NbRuCuAl (F-43m)

NbRuCuAl was built from NbCoCuAl (F-43m) by replacing Co by Ru.

How was it computed?
r2SCAN: meta-GGA DFT (VASP), gave the structure
PBEsol: plane-wave DFT (VASP), relaxed for itself

Computing times, on virtual CPUs of a shared Intel Xeon server
Method | k-points | One run
r2SCAN (VASP) | 11×11×11 | 3.5 min on 1 CPU
PBEsol (VASP) | 11×11×11 | 35 s on 1 CPU
r2SCAN-L (VASP) | 11×11×11 | 86 s on 1 CPU
TPSS (VASP) | 11×11×11 | 4.1 min on 1 CPU
HSE06 (VASP) | 10×10×10 | 10 min on 16 CPUs
One run is the wall time to compute the 4-atom cell from scratch, at fixed geometry with those k-points, plus any analysis of its bands, orbitals and charges, which differs between methods. HSE06 (VASP) takes its exact exchange from every second k-point along each axis.

The thermal expansion is from quasi-harmonic theory to first order, for the perfect crystal. Against 74 measured crystals, r2SCAN's mean coefficient was typically 10% off, and one time in ten 30% or more. PBEsol's was no worse, at 9% and 21%. The phonons were computed in supercells, with k-meshes of their own and a smearing of 0.3 eV. The learned potential's expansion is only a rough guide: typically 10% off PBEsol's, and at times a third or more. A metal's electrons add a small part, which the learned potential leaves out. The heat capacity is that of harmonic phonons and any free electrons at the static lattice, with the work of expansion. Against 65 measured crystals, the heat capacity in r2SCAN or PBEsol was typically 1.5% off, and one time in ten 5% or more.

Where are the atoms?
The crystal is cubic (F-43m). Its primitive cell in JSON:
{"lattice_angstrom": [[0.0, 3.0666, 3.0666], [3.0666, 0.0, 3.0666], [3.0666, 3.0666, 0.0]], "species": ["Al", "Ru", "Cu", "Nb"], "fractional": [[0.5, 0.5, 0.5], [0.75, 0.75, 0.75], [0.25, 0.25, 0.25], [0.0, 0.0, 0.0]]}

What does the calculation predict?
Method | Formation energy (eV/atom) | Volume per atom (Å³) | Mean linear thermal expansion coefficient at 300 K (10⁻⁶/K) | Heat capacity at constant pressure at 300 K (J/(K·mol of atoms))
r2SCAN | −0.355 | 14.42 | 8.97 | 24.1
PBEsol | −0.291 | 14.22 | 9.28 | 24.1

It has no band gap in r2SCAN, and the states at the Fermi level are mainly Nb d, Ru d and Cu d. It has none in HSE06 either. The machine-learned potential PET-OMAD-S disagrees on the mean linear thermal expansion coefficient at 300 K, giving 12.07 × 10⁻⁶/K.

What is known of its stability?
At 0 K, r2SCAN finds no imaginary vibration at the zone centre.